Relaxed structures: Ge3Si5C4

Hydrostatic pressure was applied to Ge3Si5C4. The atoms and the lattice relaxed at each pressure.

Ge3Si5C4 (P3m1), at 1.5 GPa, relaxed in PBE (GPAW):
{"group": "P3m1", "cell": {"a": 3.421, "c": 17.427}, "sites": [["C", "1a", 0, 0, 0.642], ["C", "1c", "2/3", "1/3", 0.0202], ["C", "1c", "2/3", "1/3", 0.4997], ["C", "1c", "2/3", "1/3", 0.6677], ["Ge", "1a", 0, 0, 0.3248], ["Ge", "1a", 0, 0, 0.8429], ["Ge", "1a", 0, 0, 0.9838], ["Si", "1a", 0, 0, 0.1894], ["Si", "1a", 0, 0, 0.5334], ["Si", "1c", "2/3", "1/3", 0.1297], ["Si", "1c", "2/3", "1/3", 0.391], ["Si", "1c", "2/3", "1/3", 0.7753]]}

Ge3Si5C4 (P3m1), at 3 GPa, relaxed in PBE (GPAW) (doubtful):
{"group": "P3m1", "cell": {"a": 3.396, "c": 17.424}, "sites": [["C", "1a", 0, 0, 0.6419], ["C", "1c", "2/3", "1/3", 0.0201], ["C", "1c", "2/3", "1/3", 0.5], ["C", "1c", "2/3", "1/3", 0.6673], ["Ge", "1a", 0, 0, 0.3246], ["Ge", "1a", 0, 0, 0.8434], ["Ge", "1a", 0, 0, 0.9838], ["Si", "1a", 0, 0, 0.1898], ["Si", "1a", 0, 0, 0.5335], ["Si", "1c", "2/3", "1/3", 0.1293], ["Si", "1c", "2/3", "1/3", 0.3917], ["Si", "1c", "2/3", "1/3", 0.7747]]}

Ge3Si5C4 (P3m1), at 4.5 GPa, relaxed in PBE (GPAW) (doubtful):
{"group": "P3m1", "cell": {"a": 3.334, "c": 17.638}, "sites": [["C", "1a", 0, 0, 0.6414], ["C", "1c", "2/3", "1/3", 0.019], ["C", "1c", "2/3", "1/3", 0.5017], ["C", "1c", "2/3", "1/3", 0.667], ["Ge", "1a", 0, 0, 0.3243], ["Ge", "1a", 0, 0, 0.8441], ["Ge", "1a", 0, 0, 0.9831], ["Si", "1a", 0, 0, 0.1904], ["Si", "1a", 0, 0, 0.5345], ["Si", "1c", "2/3", "1/3", 0.1267], ["Si", "1c", "2/3", "1/3", 0.3949], ["Si", "1c", "2/3", "1/3", 0.7728]]}
